Relaxed structures: NaSr2O6I

In NaSr2O6I, every I atom was replaced by Cl or Br. Each began in the structure of NaSr2O6I, and the atoms and the lattice relaxed within its symmetry.

NaSr2O6I (Fm-3m), unstable to distortion according to a learned potential, relaxed in PBEsol (VASP):
{"group": "Fm-3m", "cell": {"a": 8.105}, "sites": [["I", "4a", 0, 0, 0], ["Na", "4b", 0, 0, 0.5], ["O", "24e", 0, 0, 0.2314], ["Sr", "8c", 0.25, 0.25, 0.25]]}

NaSr2O6Br (Fm-3m), held on the lattice of NaSr2O6I, relaxed in PBEsol (VASP):
{"group": "Fm-3m", "cell": {"a": 8.105}, "sites": [["Br", "4a", 0, 0, 0], ["Na", "4b", 0, 0, 0.5], ["O", "24e", 0, 0, 0.2226], ["Sr", "8c", 0.25, 0.25, 0.25]]}
